Trigonal PdCoNi6 from first principles

This crystal was modelled from MnCoNi6 (R-3m; itself made from Ni3Fe by substitution) by replacing Mn by Pd.

Structure relaxed by PBEsol in a DFT program. Relaxed separately: the machine-learned potential SevenNet-l3i5.

Computing times, on virtual CPUs of a shared Intel Xeon (Granite Rapids) server
Method | k-points | One run
PBEsol | 10×10×10 | 89 s on 6 CPUs
SevenNet-l3i5 | n/a | under 1 s on 1 CPU
One run is the wall time to compute the 8-atom cell from scratch, at fixed geometry with those k-points, plus any analysis of its bands, orbitals and charges, which differs between methods.

A machine-learned potential finds that this structure, once disturbed, distorts and gains at least 101 meV per atom. The density of states is a broadened average over interpolated bands, and can be 20% or more from the value at the Fermi level itself. Bulk PdCoNi6 was computed with parallel spins. At its relaxed geometry under PBEsol, one antiparallel start ends within 15 meV per magnetic atom, so the true order is left open.

The crystal is trigonal, R-3m (No. 166, hexagonal axes), with a = 3.969 Å, c = 19.519 Å. Its sites are Pd 3a (0, 0, 0); Co 3b (0, 0, 1/2); Ni 6c (0, 0, 0.1288), 6c (0, 0, 0.3802), 6c (0, 0, 0.2505).

Property | PBEsol | SevenNet-l3i5
Formation energy (eV/atom) | 0.133 | 0.106
Spin moment per atom (μB) | 0.70 | n/a
Volume per atom (Å³) | 11.09 | 11.50
Density of states at E_F (states/eV per atom) | 1.55 | n/a

It has no band gap in PBEsol, and the states at the Fermi level are mainly Ni d.

At 0 K, SevenNet-l3i5 finds it unstable against strain. In PBEsol it is unstable against its elements.